Relaxed structures: ScCoZn

Biaxial strain was applied to ScCoZn in the (100) plane. Positive strain is tensile. Indices refer to the conventional cell of the ordered crystal (Imma). The atoms and the rest of the lattice relaxed, so that the only stress is the imposed one.

ScCoZn (Imma), relaxed in r2SCAN (VASP):
{"group": "Imma", "cell": {"a": 5.011, "b": 5.168, "c": 6.77}, "sites": [["Co", "4a", 0, 0, 0], ["Sc", "4e", 0, 0.25, 0.6376], ["Zn", "4c", 0.25, 0.25, 0.25]]}

ScCoZn (Imma), -2% biaxial strain in the (100) plane, relaxed in r2SCAN (VASP):
{"group": "Imma", "cell": {"a": 5.065, "b": 5.119, "c": 6.634}, "sites": [["Co", "4d", 0.25, 0.25, 0.75], ["Sc", "4e", 0, 0.25, 0.3912], ["Zn", "4a", 0, 0, 0]]}

ScCoZn (Imma), -2% biaxial strain in the (100) plane, relaxed in PBEsol (GPAW):
{"group": "Imma", "cell": {"a": 5.014, "b": 5.087, "c": 6.599}, "sites": [["Co", "4d", 0.25, 0.25, 0.75], ["Sc", "4e", 0, 0.25, 0.3907], ["Zn", "4a", 0, 0, 0]]}

ScCoZn (Imma), -1% biaxial strain in the (100) plane, relaxed in r2SCAN (VASP):
{"group": "Imma", "cell": {"a": 5.064, "b": 5.116, "c": 6.702}, "sites": [["Co", "4a", 0, 0, 0], ["Sc", "4e", 0, 0.25, 0.6394], ["Zn", "4c", 0.25, 0.25, 0.25]]}

ScCoZn (Imma), -1% biaxial strain in the (100) plane, relaxed in PBEsol (GPAW):
{"group": "Imma", "cell": {"a": 5.033, "b": 5.065, "c": 6.666}, "sites": [["Co", "4a", 0, 0, 0], ["Sc", "4e", 0, 0.25, 0.6391], ["Zn", "4c", 0.25, 0.25, 0.25]]}

ScCoZn (Imma), +1% biaxial strain in the (100) plane, relaxed in r2SCAN (VASP):
{"group": "Imma", "cell": {"a": 4.962, "b": 5.22, "c": 6.837}, "sites": [["Co", "4a", 0, 0, 0], ["Sc", "4e", 0, 0.25, 0.6356], ["Zn", "4c", 0.25, 0.25, 0.25]]}

ScCoZn (Imma), +1% biaxial strain in the (100) plane, relaxed in PBEsol (GPAW):
{"group": "Imma", "cell": {"a": 4.933, "b": 5.168, "c": 6.801}, "sites": [["Co", "4a", 0, 0, 0], ["Sc", "4e", 0, 0.25, 0.6355], ["Zn", "4c", 0.25, 0.25, 0.25]]}

ScCoZn (Imma), +2% biaxial strain in the (100) plane, relaxed in r2SCAN (VASP):
{"group": "Imma", "cell": {"a": 4.916, "b": 5.271, "c": 6.905}, "sites": [["Co", "4a", 0, 0, 0], ["Sc", "4e", 0, 0.25, 0.6335], ["Zn", "4c", 0.25, 0.25, 0.25]]}

ScCoZn (Imma), +2% biaxial strain in the (100) plane, relaxed in PBEsol (GPAW):
{"group": "Imma", "cell": {"a": 4.887, "b": 5.219, "c": 6.868}, "sites": [["Co", "4a", 0, 0, 0], ["Sc", "4e", 0, 0.25, 0.6335], ["Zn", "4c", 0.25, 0.25, 0.25]]}

ScCoZn (Imma), +2% biaxial strain in the (100) plane, other dimensions held, relaxed in r2SCAN (VASP):
{"group": "Imma", "cell": {"a": 5.011, "b": 5.271, "c": 6.905}, "sites": [["Co", "4a", 0, 0, 0], ["Sc", "4e", 0, 0.25, 0.6358], ["Zn", "4c", 0.25, 0.25, 0.25]]}

ScCoZn (Imma), +2% biaxial strain in the (100) plane, other dimensions held, relaxed in PBEsol (GPAW):
{"group": "Imma", "cell": {"a": 4.982, "b": 5.219, "c": 6.868}, "sites": [["Co", "4a", 0, 0, 0], ["Sc", "4e", 0, 0.25, 0.6357], ["Zn", "4c", 0.25, 0.25, 0.25]]}
